Computed properties of Ga3AlAs3Sb (Pmm2)

The starting structure is that of GaAs (F-43m), with 1/4 of the Ga replaced by Al and 1/4 of the As replaced by Sb in one ordered arrangement.

Structure relaxed by LDA in our DFT code. Also run on that structure: the hybrid HSE06+D3(BJ)-ATM (our DFT code) and r2SCAN+D3(BJ) (VASP). Relaxed separately: the machine-learned potential PET-OMAD-S.

Computing times, on virtual CPUs of a shared Intel Xeon (Granite Rapids) server
Method | k-points | One run
LDA (our DFT code) | 6×6×2 | 2.1 min on 1 CPU
r2SCAN+D3(BJ) (VASP) | 6×6×2 | not given
HSE06+D3(BJ)-ATM (our DFT code) | 3×3×1 | 70 s on 1 CPU
PET-OMAD-S | n/a | under 1 s on 1 CPU
One run is the wall time to compute the 8-atom cell from scratch, at fixed geometry with those k-points, plus any analysis of its bands, orbitals and charges, which differs between methods.

Band gap (eV): LDA gives 0.39, HSE06+D3(BJ)-ATM gives 1.33, r2SCAN+D3(BJ) gives 0.89
Formation energy (eV/atom): LDA gives −0.265, PET-OMAD-S gives −0.260
Volume per atom (Å³): LDA gives 23.48, PET-OMAD-S gives 24.20
Bulk modulus (GPa): LDA gives 69, PET-OMAD-S gives 58
Harmonic-mean electron mass (m_e): r2SCAN+D3(BJ) gives 0.150
Harmonic-mean hole mass (m_e): LDA gives 0.08, r2SCAN+D3(BJ) gives 0.15
Shear modulus (GPa): LDA gives 40, PET-OMAD-S gives 34
Highest TO phonon at Γ (cm⁻¹): LDA gives 367, PET-OMAD-S gives 353

In LDA the gap is direct; the valence edge is mainly As p and Sb p; the conduction edge is mainly Ga s and As s. The tight-binding model GFN1-xTB disagrees on the shear modulus, giving 18 GPa.

At 0 K, LDA finds no imaginary vibration at the zone centre.

Orthorhombic, Pmm2 (No. 25), with a = 4.053 Å, b = 4.054 Å, c = 11.430 Å
Al 1a (0, 0, 0.9854)
Ga 1d (1/2, 1/2, 0.2649), 1a (0, 0, 0.5047), 1d (1/2, 1/2, 0.7442)
As 1b (0, 1/2, 0.3848), 1c (1/2, 0, 0.6244), 1b (0, 1/2, 0.8649)
Sb 1c (1/2, 0, 0.1267)

Al has 2 As at 2.45 and 2 Sb at 2.59 Å.